Zr3Co3Ge2Si (P-62m)

Zr3Co3Ge2Si was modelled from Ti3Co3Ge2Si (P-62m; itself made from TiCoGe by substitution) by replacing Ti by Zr.

Method
The geometry is from PBEsol (VASP, 500 eV cutoff) under symmetry constraints. Single-point runs followed with LDA (GPAW). Values from the machine-learned potential PET-OMat-S follow a separate relaxation.

Computing times, on virtual CPUs of a shared Intel Xeon server
Method | k-points | One run
PBEsol (VASP) | 6×6×8 | not given
LDA (GPAW) | 6×6×8 | 3.2 min on 4 CPUs
PET-OMat-S | n/a | under 1 s on 1 CPU
One run is the wall time to compute the 9-atom cell from scratch, at fixed geometry with those k-points, plus any analysis of its bands, orbitals and charges, which differs between methods.

The density of states is a broadened average over interpolated bands, and can be 20% or more from the value at the Fermi level itself. The spins were started parallel, and another order may lie lower.

Structure
data_Zr3Co3Ge2Si
_symmetry_space_group_name_H-M 'P-62m'
_symmetry_Int_Tables_number 189
_cell_length_a 6.354
_cell_length_b 6.354
_cell_length_c 3.803
_cell_angle_alpha 90
_cell_angle_beta 90
_cell_angle_gamma 120
loop_
_atom_site_label
_atom_site_fract_x
_atom_site_fract_y
_atom_site_fract_z
Si1 0 0 0.5
Zr1 0 0.5807 0.5
Co1 0 0.2316 0
Ge1 0.3333 0.6667 0

Stability
At 0 K, PET-OMat-S finds no imaginary vibration in a supercell of 72 atoms.

Properties
Formation energy (eV/atom): PBEsol gives −0.789, PET-OMat-S gives −0.714
Spin moment per atom (μB): PBEsol gives 0.08, LDA gives 0.00
Volume per atom (Å³): PBEsol gives 14.78, PET-OMat-S gives 15.30
Bulk modulus (GPa): PET-OMat-S gives 157
Density of states at E_F (states/eV per atom): PBEsol gives 0.76, LDA gives 0.79

It has no band gap in PBEsol, and the states at the Fermi level are mainly Co d and Zr d. With 8×8×11 k-points in place of 6×6×8, PBEsol gives a spin moment per atom of 0.05 μB.